Trigonal Ge4Sn3S5Se2 from first principles

This crystal was modelled from Pb4Sn3S5Se2 (R3m; itself made from PbS by substitution) by replacing Pb by Ge.

Method
Structure relaxed by PBE in the program VASP. Relaxed separately: the machine-learned potential SevenNet-l3i5.

Computing times, on virtual CPUs of a shared server
Method | k-points | One run
PBE (VASP) | 9×9×9 | 2.9 min on 16 CPUs
SevenNet-l3i5 | n/a | under 1 s on 1 CPU
One run is the wall time to compute the 14-atom cell from scratch, at fixed geometry with those k-points, plus any analysis of its bands, orbitals and charges, which differs between methods.

The formation energy's elemental references include the S8 molecule.

Structure
Trigonal, R3m (No. 160, hexagonal axes), with a = 4.001 Å, c = 69.212 Å
S 3a (0, 0, 0.0738), 3a (0, 0, 0.7840), 3a (0, 0, 0.2152), 3a (0, 0, 0.9255), 3a (0, 0, 0.6426)
Se 3a (0, 0, 0.3619), 3a (0, 0, 0.4960)
Sn 3a (0, 0, 0.0015), 3a (0, 0, 0.8570), 3a (0, 0, 0.2842)
Ge 3a (0, 0, 0.7191), 3a (0, 0, 0.4292), 3a (0, 0, 0.1394), 3a (0, 0, 0.5707)

Properties
Property | Method and value
Formation energy (eV/atom) | PBE gives −0.276, SevenNet-l3i5 gives −0.295
Volume per atom (Å³) | PBE gives 22.85, SevenNet-l3i5 gives 24.08
Bulk modulus (GPa) | SevenNet-l3i5 gives 32

It has no band gap in PBE.

Stability
At 0 K, SevenNet-l3i5 finds no imaginary vibration in a supercell of 56 atoms.